Monoclinic TaNbW2 from first principles

The starting structure is that of TaW (Cmmm), with half of the Ta replaced by Nb in one ordered arrangement.

Structure relaxed by PBEsol in a DFT program. Relaxed separately: the machine-learned potential SevenNet-0.

Computing times, on virtual CPUs of a shared Intel Xeon (Granite Rapids) server
Method | k-points | One run
PBEsol | 14×9×7 | 1.7 min on 1 CPU
r2SCAN+SOC | 14×9×7 | 4.7 min on 2 CPUs
SevenNet-0 | n/a | under 1 s on 1 CPU
One run is the wall time to compute the 4-atom cell from scratch, at fixed geometry with those k-points, plus any analysis of its bands, orbitals and charges, which differs between methods.

The density of states is a broadened average over interpolated bands, and can be 20% or more from the value at the Fermi level itself. The Fermi velocity is from interpolated bands, which at times puts it 10 to 20% too low.

The crystal is monoclinic (P2/m). Its primitive cell in fractional coordinates:
a, b, c = 2.786, 4.521, 5.306 Å; α, β, γ = 90°, 99.98°, 90°
Nb 0.5 0 0.5
Ta 0 0 0
W 0.7464 0.5 0.2499
W 0.2536 0.5 0.7501

Formation energy (eV/atom): PBEsol gives −0.060, SevenNet-0 gives −0.146
Volume per atom (Å³): PBEsol gives 16.46, SevenNet-0 gives 17.13
Bulk modulus (GPa): SevenNet-0 gives 251
Density of states at E_F (states/eV per atom): PBEsol gives 0.68
Highest phonon at Γ (cm⁻¹): PBEsol gives 248, SevenNet-0 gives 197
Mean Fermi velocity (10⁵ m/s): PBEsol gives 6.0

It has no band gap in PBEsol, and the states at the Fermi level are mainly W d, Nb d and Ta d.

At 0 K, PBEsol finds no imaginary vibration at the zone centre.